Relaxed structures: ScPdZn

In ScPdZn, every Pd atom was replaced by Ni, Cu, Pt or Au. Each began in the structure of ScPdZn, and the atoms and the lattice relaxed within its symmetry.

ScPtZn (Cmcm), relaxed in PBEsol:
{"group": "Cmcm", "cell": {"a": 4.23, "b": 9.121, "c": 5.208}, "sites": [["Pt", "4c", 0, 0.4013, 0.25], ["Sc", "4c", 0, 0.2898, 0.75], ["Zn", "4a", 0, 0, 0]]}

ScAuZn (Cmcm), held on the lattice of ScPdZn, relaxed in PBEsol:
{"group": "Cmcm", "cell": {"a": 4.261, "b": 9.009, "c": 5.213}, "sites": [["Au", "4c", 0, 0.3924, 0.25], ["Sc", "4c", 0, 0.2992, 0.75], ["Zn", "4a", 0, 0, 0]]}
